Monoclinic InSb3Se3Te3 from first principles

InSb3Se3Te3 was derived from BiSb3Se3Te3 (Cm; itself made from Sb2Te3 by substitution) by replacing Bi by In.

We optimised the atoms and lattice with plane-wave PBE+D3(BJ) in VASP, keeping the symmetry.

Computing times, on virtual CPUs of a shared server
Method | k-points | One run
PBE+D3(BJ) (VASP) | 8×8×4 | 2.8 min on 6 CPUs
One run is the wall time to compute the 10-atom cell from scratch, at fixed geometry with those k-points, plus any analysis of its bands, orbitals and charges, which differs between methods.

A machine-learned potential finds that this structure, once disturbed, distorts and gains at least 79 meV per atom. The density of states is a broadened average over interpolated bands, and can be 20% or more from the value at the Fermi level itself. The orbitals' densities at the program's own Fermi level add up to more than the PBE+D3(BJ) density of states. Two such values in three are over 10% too low, and some by half.

The crystal is monoclinic (Cm). Its primitive cell in extended XYZ format, in Å:
10
Lattice="7.3337 -2.028 0.0465 7.3337 2.028 0.0465 -0.8658 0 9.8243" pbc="T T T"
Se 11.641 0 3.438
Se 5.78 0 6.831
Se 8.404 0 9.562
Sb 14.075 0 2.232
Sb 3.107 0 1.879
Sb 10.642 0 7.968
Te 2.215 0 6.029
Te 7.897 0 3.864
Te 5.32 0 0.094
In -0.072 0 7.69

Property | PBE+D3(BJ)
Formation energy (eV/atom) | −0.155
Volume per atom (Å³) | 29.24
Density of states at E_F (states/eV per atom) | 0.04

It has no band gap in PBE+D3(BJ).